Monoclinic Mg2HgZnSeTe3 from first principles

This crystal was modelled from Cd3ZnSeTe3 (Cm; itself made from CdTe by substitution) by replacing Cd by Mg, then replacing 33.3% of the Mg by Hg in an ordered pattern.

How was it computed?
r2SCAN: meta-GGA DFT (our DFT code), gave the structure
HSE06: hybrid DFT (VASP), at the r2SCAN geometry
PBEsol: plane-wave DFT (our DFT code), relaxed for itself

Computing times, on virtual CPUs of a shared Intel Xeon server
Method | k-points | One run
r2SCAN (our DFT code) | 6×6×3 | 3.2 min on 2 CPUs
PBEsol (our DFT code) | 6×6×3 | 4.5 min on 1 CPU
r2SCAN+rVV10+SOC (our DFT code) | 6×6×3 | 7.4 min on 2 CPUs
HSE06 (VASP) | 3×3×2 | not given
HISS (our DFT code) | 4×4×2 | 4 min on 2 CPUs
One run is the wall time to compute the 8-atom cell from scratch, at fixed geometry with those k-points, plus any analysis of its bands, orbitals and charges, which differs between methods. Semilocal runs correct the energies, forces and stresses of HISS (our DFT code) for a coarse k-mesh, and a single run's time leaves them out.

Spin-orbit coupling is left out of the properties listed below, though the crystal holds Hg and Te.

Where are the atoms?
Monoclinic, Cm (No. 8), with a = 14.724 Å, b = 4.458 Å, c = 7.702 Å, β = 99.8°
Zn 2a (0.0023, 0, 0.986)
Se 2a (0.0625, 0, 0.704)
Hg 2a (0.5040, 0, 0.506)
Mg 2a (0.2401, 0, 0.758), 2a (0.7526, 0, 0.247)
Te 2a (0.8196, 0, 0.935), 2a (0.3088, 0, 0.445), 2a (0.5601, 0, 0.169)

Zn has 1 Se at 2.48 and 3 Te at 2.65 to 2.70 Å; Hg has 2 Se at 2.75 and 2 Te at 2.83 to 2.86 Å.

What does the calculation predict?
Property | r2SCAN | HSE06 | PBEsol
Band gap (eV) | 0.90 | 1.36 | 0.46
Formation energy (eV/atom) | −0.747 | n/a | −0.574
Volume per atom (Å³) | 31.13 | n/a | 30.54
Bulk modulus (GPa) | n/a | n/a | 42
Harmonic-mean electron mass (m_e) | 0.101 | n/a | 0.060
Harmonic-mean hole mass (m_e) | 0.25 | n/a | 0.17

In r2SCAN the gap is direct; the valence edge is mainly Te p and Se p.

What is known of its stability?
At 0 K, r2SCAN finds no imaginary vibration at the zone centre. Its r2SCAN energy of mixing from Mg3ZnSeTe3 and Hg3ZnSeTe3 in the Cm structure is +18 meV/atom.